Computed properties of In12P6As3BiSb2 (P1)

This crystal was modelled from In4P2AsSb (Cm; itself made from In2PAs by substitution) by replacing 33.3% of the Sb by Bi in an ordered pattern.

How was it computed?
We optimised the atoms and lattice with plane-wave PBEsol in VASP. For comparison we relaxed it with the machine-learned potential PET-OMat-S.

Computing times, on virtual CPUs of a shared server
Method | k-points | One run
PBEsol (VASP) | 3×3×2 | 4.6 min on 4 CPUs
r2SCAN (VASP) | 3×3×2 | 6.8 min on 6 CPUs
HSE06 (VASP) | 2×2×1 | 7.4 min on 12 CPUs
PET-OMat-S | n/a | under 1 s on 1 CPU
One run is the wall time to compute the 24-atom cell from scratch, at fixed geometry with those k-points, plus any analysis of its bands, orbitals and charges, which differs between methods.

The formation energy's elemental references include orthorhombic P.

Where are the atoms?
The crystal is triclinic (P1). Its primitive cell in POSCAR format:
In12P6As3BiSb2
1.0
1.2997 -4.3093 -7.3828
-5.8868 2.1511 -7.3851
7.1746 6.4473 0.0122
P As In Bi Sb
6 3 12 1 2
Direct
0.7334 0.9605 0.8357
0.0642 0.6297 0.5008
0.3988 0.2956 0.1661
0.8938 0.2884 0.1665
0.229 0.9532 0.8358
0.5631 0.6195 0.5016
0.144 0.7901 0.1655
0.4784 0.4597 0.8325
0.8112 0.1256 0.4993
0.1529 0.3528 0.3175
0.4895 0.0147 0.9885
0.8234 0.681 0.6552
0.6009 0.1645 0.6796
0.9287 0.8322 0.3433
0.2629 0.4971 0.0072
0.3329 0.6681 0.6655
0.6667 0.3347 0.3328
0.0007 0.0008 0.001
0.7471 0.4861 0.0037
0.0789 0.15 0.673
0.4156 0.8119 0.3346
0.3114 0.1284 0.4973
0.6446 0.7951 0.1657
0.9778 0.4605 0.8314

What does the calculation predict?
Formation energy (eV/atom): PBEsol gives −0.117, PET-OMat-S gives −0.150
Volume per atom (Å³): PBEsol gives 28.50, PET-OMat-S gives 29.89
Bulk modulus (GPa): PET-OMat-S gives 46

It has no band gap in PBEsol. The tight-binding model GFN1-xTB has no result, as it failed a test of convergence.

What is known of its stability?
At 0 K, PET-OMat-S finds no imaginary vibration in a supercell of 48 atoms.